Rb2Cd2SbBi (P4mm)

This crystal was built from Rb2Cd2AsBi (P4mm) by replacing As by Sb.

How was it computed?
r2SCAN: meta-GGA DFT (VASP), gave the structure
PBEsol: plane-wave DFT (VASP), relaxed for itself
PET-MAD-S 1.6: machine-learned potential, relaxed for itself
MVS: meta-GGA DFT (VASP), at the r2SCAN geometry

Computing times, on virtual CPUs of a shared Intel Xeon server
Method | k-points | One run
r2SCAN (VASP) | 9×9×5 | not given
r2SCAN (GPAW) | 9×9×5 | 2.8 min on 8 CPUs
PBEsol (VASP) | 9×9×5 | not given
LAK (VASP) | 9×9×5 | not given
MVS (VASP) | 9×9×5 | not given
HSE06 (VASP) | 5×5×3 | not given
PET-MAD-S 1.6 | n/a | under 1 s on 1 CPU
One run is the wall time to compute the 6-atom cell from scratch, at fixed geometry with those k-points, plus any analysis of its bands, orbitals and charges, which differs between methods.

Spin-orbit coupling is left out of the properties listed below, though the crystal holds Bi and Sb. MVS is the meta-GGA “made very simple”, a forerunner of SCAN.

What does the calculation predict?
Property | r2SCAN | PBEsol | PET-MAD-S 1.6 | MVS
Band gap (eV) | 0.00 | 0.00 | n/a | 0.44
Formation energy (eV/atom) | −0.471 | −0.350 | −0.487 | n/a
Volume per atom (Å³) | 35.44 | 34.12 | 35.18 | n/a
Bulk modulus (GPa) | 21 | 21 | 20 | n/a
Harmonic-mean electron mass (m_e) | n/a | n/a | n/a | 0.197
Shear modulus (GPa) | 11 | 11 | 12 | n/a
Debye temperature from elasticity (K) | 141 | 140 | 144 | n/a
Highest TO phonon at Γ (cm⁻¹) | n/a | 134 | 132 | n/a

It has no band gap in r2SCAN. The hybrid TPSSh in the program VASP has no result, as it ends with partly filled bands, in which exact exchange at long range can trap a run.

What is known of its stability?
At 0 K, PBEsol finds no imaginary vibration at the zone centre.

Where are the atoms?
The crystal is tetragonal (P4mm). Its primitive cell in POSCAR format:
Rb2Cd2SbBi
1.0
4.9565 0 0
0 4.9565 0
0 0 8.6547
Sb Rb Cd Bi
1 2 2 1
Direct
0.5 0.5 0.8593
0 0 0.9993
0.5 0.5 0.3178
0.5 0 0.6637
0 0.5 0.6637
0 0 0.4585